Crystal record: InGa4Al3N8 (Cm)

The starting structure is that of GaN (P6_3mc), with 3/8 of the Ga replaced by Al and 1/8 of the Ga replaced by In in one ordered arrangement.

Method
The geometry is from PBE (VASP, 520 eV cutoff) under symmetry constraints. Single-point runs followed with r2SCAN (VASP). Values from the machine-learned potential SevenNet-0 follow a separate relaxation.

Computing times, on virtual CPUs of a shared server
Method | k-points | One run
PBE (VASP) | 8×8×8 | 3 min on 12 CPUs
r2SCAN (VASP) | 8×8×8 | 6.7 min on 12 CPUs
SevenNet-0 | n/a | under 1 s on 1 CPU
One run is the wall time to compute the 16-atom cell from scratch, at fixed geometry with those k-points, plus any analysis of its bands, orbitals and charges, which differs between methods.

Structure
data_InGa4Al3N8
_symmetry_space_group_name_H-M 'Cm'
_symmetry_Int_Tables_number 8
_cell_length_a 11.868
_cell_length_b 3.222
_cell_length_c 11.197
_cell_angle_alpha 90
_cell_angle_beta 117.93
_cell_angle_gamma 90
loop_
_atom_site_label
_atom_site_fract_x
_atom_site_fract_y
_atom_site_fract_z
N1 0.0679 0 0.7089
N2 0.8175 0 0.7498
N3 0.5754 0 0.4697
N4 0.3157 0 0.4892
N5 0.0588 0 0.1824
N6 0.7951 0 0.2234
N7 0.5606 0 0.9389
N8 0.3044 0 0.9852
Al1 0.2531 0 0.7949
Al2 0.7446 0 0.0343
Al3 0.0025 0 0.8354
Ga1 0.5063 0 0.5945
Ga2 0.7596 0 0.5511
Ga3 0.2447 0 0.2861
Ga4 0.4955 0 0.0722
In1 0.9985 0 0.3338

Properties
Property | Method and value
Band gap (eV) | PBE gives 1.74, r2SCAN gives 2.16
Formation energy (eV/atom) | PBE gives −0.711, SevenNet-0 gives −0.765
Volume per atom (Å³) | PBE gives 11.82, SevenNet-0 gives 11.78
Bulk modulus (GPa) | SevenNet-0 gives 181

In PBE the gap is direct; the valence edge is mainly N p; the conduction edge is mainly N s and Ga s.

Stability
At 0 K, SevenNet-0 finds no imaginary vibration in a supercell of 32 atoms.